Hexagonal TaTiS4 from first principles

TaTiS4 was derived from TaMoS4 (P-6m2; itself made from MoS2 by substitution) by replacing Mo by Ti.

Method
Structure relaxed by PBE+D3(BJ) in the program VASP.

Computing times, on virtual CPUs of a shared server
Method | k-points | One run
PBE+D3(BJ) (VASP) | 14×14×3 | 1.9 min on 1 CPU
One run is the wall time to compute the 6-atom cell from scratch, at fixed geometry with those k-points, plus any analysis of its bands, orbitals and charges, which differs between methods.

The density of states is a broadened average over interpolated bands, and can be 20% or more from the value at the Fermi level itself. The formation energy's elemental references include the S8 molecule.

Structure
The crystal is hexagonal (P-6m2). Its primitive cell in JSON:
{"lattice_angstrom": [[-1.6509, 2.8594, 0.0], [-1.6509, -2.8594, 0.0], [0.0, 0.0, 11.7974]], "species": ["S", "S", "S", "S", "Ti", "Ta"], "fractional": [[0.6667, 0.3333, 0.3728], [0.3333, 0.6667, 0.1328], [0.6667, 0.3333, 0.6272], [0.3333, 0.6667, 0.8672], [0.3333, 0.6667, 0.5], [0.6667, 0.3333, 0.0]]}

Properties
Formation energy (eV/atom): PBE+D3(BJ) gives −1.212
Volume per atom (Å³): PBE+D3(BJ) gives 18.56
Density of states at E_F (states/eV per atom): PBE+D3(BJ) gives 0.50

It has no band gap in PBE+D3(BJ), and the states at the Fermi level are mainly Ta d, S p and Ti d.